Relaxed structures: MoSiC2

One point defect at a time was put into MoSiC2: C vacancy (next to 1 Mo and 3 Si); C vacancy (next to 3 Mo and 1 Si); C interstitial. The perfect cell has 32 atoms. Its lattice was held, and the atoms relaxed.

A neutral C vacancy (next to 1 Mo and 3 Si) in MoSiC2 (P63mc), 32-atom cell, relaxed in PBEsol (GPAW):
{"group": "P3m1", "cell": {"a": 6.184, "c": 11.103}, "sites": [["C", "1b", "1/3", "2/3", 0.2411], ["C", "1c", "2/3", "1/3", 0.0146], ["C", "1c", "2/3", "1/3", 0.5113], ["C", "3d", 0.1638, 0.3276, 0.0088], ["C", "3d", 0.1658, 0.3316, 0.5225], ["C", "3d", 0.331, 0.1655, 0.2416], ["C", "3d", 0.5019, 0.0037, 0.7409], ["Mo", "1a", 0, 0, 0.8929], ["Mo", "1b", "1/3", "2/3", 0.4359], ["Mo", "3d", 0.3265, 0.1632, 0.4334], ["Mo", "3d", 0.5013, 0.0026, 0.9294], ["Si", "1c", "2/3", "1/3", 0.1924], ["Si", "1c", "2/3", "1/3", 0.6864], ["Si", "3d", 0.1621, 0.3241, 0.7024], ["Si", "3d", 0.1671, 0.3342, 0.1851]]}

A neutral C vacancy (next to 3 Mo and 1 Si) in MoSiC2 (P63mc), 32-atom cell, relaxed in PBEsol (GPAW):
{"group": "P3m1", "cell": {"a": 6.184, "c": 11.103}, "sites": [["C", "1a", 0, 0, 0.024], ["C", "1b", "1/3", "2/3", 0.7378], ["C", "1c", "2/3", "1/3", 0.2446], ["C", "3d", 0.0138, 0.5069, 0.5071], ["C", "3d", 0.168, 0.336, 0.2439], ["C", "3d", 0.3422, 0.1711, 0.7369], ["C", "3d", 0.5004, 0.0007, 0.0149], ["Mo", "1b", "1/3", "2/3", 0.93], ["Mo", "1c", "2/3", "1/3", 0.4345], ["Mo", "3d", 0.1492, 0.2984, 0.4291], ["Mo", "3d", 0.3268, 0.1634, 0.9291], ["Si", "1a", 0, 0, 0.1953], ["Si", "1a", 0, 0, 0.7287], ["Si", "3d", 0.0027, 0.5013, 0.6825], ["Si", "3d", 0.5002, 0.0004, 0.1894]]}

A neutral C interstitial in MoSiC2 (P63mc), 32-atom cell, relaxed in PBEsol (GPAW):
{"group": "P3m1", "cell": {"a": 6.184, "c": 11.103}, "sites": [["C", "1a", 0, 0, 0.7513], ["C", "1b", "1/3", "2/3", 0.2142], ["C", "1b", "1/3", "2/3", 0.3372], ["C", "1c", "2/3", "1/3", 0.0184], ["C", "1c", "2/3", "1/3", 0.5139], ["C", "3d", 0.1454, 0.2909, 0.5292], ["C", "3d", 0.1678, 0.3356, 0.0108], ["C", "3d", 0.3315, 0.1657, 0.2396], ["C", "3d", 0.5013, 0.0025, 0.7425], ["Mo", "1a", 0, 0, 0.9339], ["Mo", "1b", "1/3", "2/3", 0.4962], ["Mo", "3d", 0.3297, 0.1648, 0.4327], ["Mo", "3d", 0.5025, 0.005, 0.9313], ["Si", "1c", "2/3", "1/3", 0.1906], ["Si", "1c", "2/3", "1/3", 0.6862], ["Si", "3d", 0.1598, 0.3195, 0.1803], ["Si", "3d", 0.1643, 0.3285, 0.6993]]}
